Computed properties of CuAg3Br2Cl6 (Cm)

This crystal was derived from Ag2BrCl3 (Pm) by replacing 25% of the Ag by Cu in an ordered pattern.

Structure relaxed by r2SCAN+D3(BJ) in the program VASP.

Computing times, on virtual CPUs of a shared Intel Xeon server
Method | k-points | One run
r2SCAN+D3(BJ) (VASP) | 6×5×6 | not given
r2SCAN+D3(BJ) (GPAW) | 6×5×6 | 9.7 min on 8 CPUs
PBEsol+DMFT (w2dynamics) | 6×6×6 | not given
One run is the wall time to compute the 12-atom cell from scratch, at fixed geometry with those k-points, plus any analysis of its bands, orbitals and charges, which differs between methods. DMFT's k-points and times are for primitive cells, which can have fewer atoms, and one run covers its bands and all the iterations of its loop.

The formation energy's elemental references include the Br2 molecule. The density of states is a broadened average over interpolated bands, and can be 20% or more from the value at the Fermi level itself. A review of the runs doubts the band gap and density of states from r2SCAN+D3(BJ) (VASP), as a missing or small moment may come from starting with too little spin, or none.

Property | r2SCAN+D3(BJ)
Formation energy (eV/atom) | −0.544
Volume per atom (Å³) | 24.09
Density of states within 0.4 eV of E_F (states/eV per atom) | 0.62

It has no band gap in r2SCAN+D3(BJ), and the states at the Fermi level are mainly Cl p and Ag d. The hybrid HSE06+D3(BJ) in the program VASP has no result, as it failed a test of convergence. Dynamical mean-field theory (PBEsol+DMFT in w2dynamics; U = 9.4 eV and J = 0.98 eV on Cu d; a static U of 3 eV on Br p and 4 eV on Cl p) describes the paramagnet at 600 K. Such results depend on U and J, and some true Mott insulators stay metals. The paramagnet is a Fermi liquid. It has a mass enhancement of 1.0 and no large unscreened d moment.

{"space_group": "Cm (No. 8)", "abc_angstrom": [13.318, 7.125, 7.154], "angles": [90, 121.6, 90], "sites": [["Cl", "2a", 0.1361, 0, 0.5046], ["Cl", "2a", 0.6282, 0, 0.5006], ["Cl", "4b", 0.38, 0.2776, 0.0006], ["Cl", "4b", 0.1193, 0.2224, 0.0018], ["Br", "2a", 0.8582, 0, 0.4874], ["Br", "2a", 0.368, 0, 0.4936], ["Cu", "2a", 0.9996, 0, 0.001], ["Ag", "2a", 0.5004, 0, 0.0039], ["Ag", "4b", 0.0044, 0.2423, 0.5006]]}